Relaxed structures: LuNbO4

In LuNbO4, a fraction x of the Nb atoms was replaced by Ta. Every composition used one cell of 12 atoms with 2 of these sites, and the atoms and the lattice relaxed.

LuNbO4 (I41/amd), relaxed in PBE (CP2K):
{"group": "I4_1/amd", "origin": 2, "cell": {"a": 7.203, "c": 6.653}, "sites": [["Lu", "4a", 0, 0.25, 0.875], ["Nb", "4b", 0, 0.25, 0.375], ["O", "16h", 0, 0.0558, 0.1923]]}

Lu2TaNbO8 (I-4m2), relaxed in PBEsol (VASP):
{"group": "I-4m2", "cell": {"a": 7.142, "c": 6.573}, "sites": [["Lu", "2b", 0, 0, 0.5], ["Lu", "2d", 0, 0.5, 0.75], ["Nb", "2c", 0, 0.5, 0.25], ["O", "8i", 0, 0.196, 0.8163], ["O", "8i", 0, 0.3049, 0.4329], ["Ta", "2a", 0, 0, 0]]}

Lu2TaNbO8 (I-4m2), relaxed in PBE (CP2K):
{"group": "I-4m2", "cell": {"a": 7.197, "c": 6.65}, "sites": [["Lu", "2b", 0, 0, 0.5], ["Lu", "2d", 0, 0.5, 0.75], ["Nb", "2c", 0, 0.5, 0.25], ["O", "8i", 0, 0.1943, 0.8193], ["O", "8i", 0, 0.3055, 0.4326], ["Ta", "2a", 0, 0, 0]]}

LuTaO4 (I41/amd), relaxed in PBE (CP2K):
{"group": "I4_1/amd", "origin": 2, "cell": {"a": 7.191, "c": 6.648}, "sites": [["Lu", "4a", 0, 0.25, 0.875], ["O", "16h", 0, 0.0555, 0.1944], ["Ta", "4b", 0, 0.25, 0.375]]}
